Magnetic moments of LaNi9Ge4 (I4/mcm)

The starting structure is Materials Project mp-1194233.

VASP relaxed the atoms and the lattice in PBE, with PBE PAW potentials (Ni_pv, Ge_d, La), a 520 eV cutoff, Gaussian smearing of 0.1 eV and 5×5×5 k-points along the computed cell's own vectors. The spins are collinear and spin–orbit coupling is left out, so no moment has an orbital part. An atom's moment is the part within a sphere round it, so the atoms' moments needn't add up to the cell's.

Computing times, on virtual CPUs of a shared server
Method | k-points | Work | Runs | Total CPU time
PBE (VASP) | 5×5×5 | 1 cell of 28 atoms, relaxed | 2 | 4.8 h
A total includes any relaxation, mostly from another method's geometry, and further runs for band edges, spin states, other properties or references, whose cells and meshes can differ.

The PBE formation energy is against the pure elements, each relaxed by the same method, and has no fitted corrections. In a test on known compounds, such values lay typically 0.05 eV per atom from measured enthalpies, and over 0.18 in one case of ten. It doesn't show whether the crystal is stable against other compounds.

The crystal is tetragonal (I4/mcm). Its 28-atom cell in JSON:
{"lattice_angstrom": [[-3.9941, 3.9941, 5.8852], [3.9941, -3.9941, 5.8852], [3.9941, 3.9941, -5.8852]], "species": ["Ni", "Ni", "Ni", "Ni", "Ni", "Ni", "Ni", "Ni", "Ni", "Ni", "Ni", "Ni", "Ni", "Ni", "Ni", "Ni", "Ni", "Ni", "Ge", "Ge", "Ge", "Ge", "Ge", "Ge", "Ge", "Ge", "La", "La"], "fractional": [[0.0671, 0.2045, 0.2715], [0.9329, 0.7955, 0.7285], [0.5671, 0.2955, 0.8626], [0.4329, 0.7045, 0.1374], [0.7955, 0.0671, 0.8626], [0.2045, 0.9329, 0.1374], [0.7045, 0.5671, 0.2715], [0.2955, 0.4329, 0.7285], [0.4431, 0.9431, 0.749], [0.1941, 0.6941, 0.251], [0.9431, 0.1941, 0.5], [0.6941, 0.4431, 0.5], [0.5569, 0.0569, 0.251], [0.8059, 0.3059, 0.749], [0.0569, 0.8059, 0.5], [0.3059, 0.5569, 0.5], [0.0, 0.5, 0.5], [0.5, 0.0, 0.5], [0.0519, 0.5519, 0.847], [0.7049, 0.2049, 0.153], [0.5519, 0.7049, 0.5], [0.2049, 0.0519, 0.5], [0.9481, 0.4481, 0.153], [0.2951, 0.7951, 0.847], [0.4481, 0.2951, 0.5], [0.7951, 0.9481, 0.5], [0.75, 0.75, 0.0], [0.25, 0.25, 0.0]]}

Spin moments in μB, in the same order of atoms:
PBE: 0.00 0.00 0.00 0.00 0.00 0.00 0.00 0.00 0.00 0.00 0.00 0.00 0.00 0.00 0.00 0.00 0.00 0.00 0.00 0.00 0.00 0.00 0.00 0.00 0.00 0.00 0.00 0.00

Property | Method and value
Net spin moment of the 28-atom cell | PBE gives 0.00 μB
Formation energy | PBE gives −0.413 eV/atom
Volume | PBE gives 13.41 Å³ per atom

In PBE the state given has no atom with a moment of 0.1 μB or more, and no gap or one of under 0.1 eV. Its spins started with sizes of 1.5 μB on Ni. The crystal was relaxed from a start with parallel spins. No antiparallel start was tried, and one might keep its moments. The relaxation kept the symmetry of the atoms and their starting spins. Any distortions of under 0.02 Å were then averaged out.